In3Al3P5As (Pmm2)

In3Al3P5As was derived from Ga3Al3P5As (Pmm2; itself made from GaAlP2 by substitution) by replacing Ga by In.

Structure relaxed by PBE in the program VASP. Also run on that structure: the hybrid HSE06@PBE (GPAW) and r2SCAN (VASP). Relaxed separately: the machine-learned potential MACE-MPA-0.

Computing times, on virtual CPUs of a shared server
Method | k-points | One run
PBE (VASP) | 8×3×6 | not given
r2SCAN (VASP) | 8×3×6 | not given
HSE06@PBE (GPAW) | 4×2×3 | 3.5 min on 4 CPUs
MACE-MPA-0 | n/a | under 1 s on 1 CPU
One run is the wall time to compute the 12-atom cell from scratch, at fixed geometry with those k-points, plus any analysis of its bands, orbitals and charges, which differs between methods.

The formation energy's elemental references include orthorhombic P.

data_In3Al3P5As
_symmetry_space_group_name_H-M 'Pmm2'
_symmetry_Int_Tables_number 25
_cell_length_a 4.064
_cell_length_b 12.224
_cell_length_c 5.768
_cell_angle_alpha 90
_cell_angle_beta 90
_cell_angle_gamma 90
loop_
_atom_site_label
_atom_site_fract_x
_atom_site_fract_y
_atom_site_fract_z
Al1 0.5 0.1728 0.4972
Al2 0.5 0.5 0.4973
P1 0 0.1702 0.2733
P2 0 0.5 0.2714
P3 0.5 0.3361 0.727
In1 0 0 0.0145
In2 0 0.3346 0.9975
As1 0.5 0 0.7267

Property | Method and value
Band gap (eV) | PBE gives 1.21, HSE06@PBE gives 1.92, r2SCAN gives 1.66
Formation energy (eV/atom) | PBE gives −0.404, MACE-MPA-0 gives −0.411
Volume per atom (Å³) | PBE gives 23.88, MACE-MPA-0 gives 23.87
Bulk modulus (GPa) | MACE-MPA-0 gives 82
Harmonic-mean electron mass (m_e) | PBE gives 0.126, r2SCAN gives 0.327
Harmonic-mean hole mass (m_e) | PBE gives 0.26, r2SCAN gives 0.30

In PBE the gap is direct; the valence edge is mainly As p and P p; the conduction edge is mainly P s and In s.

At 0 K, MACE-MPA-0 finds no imaginary vibration in a supercell of 48 atoms.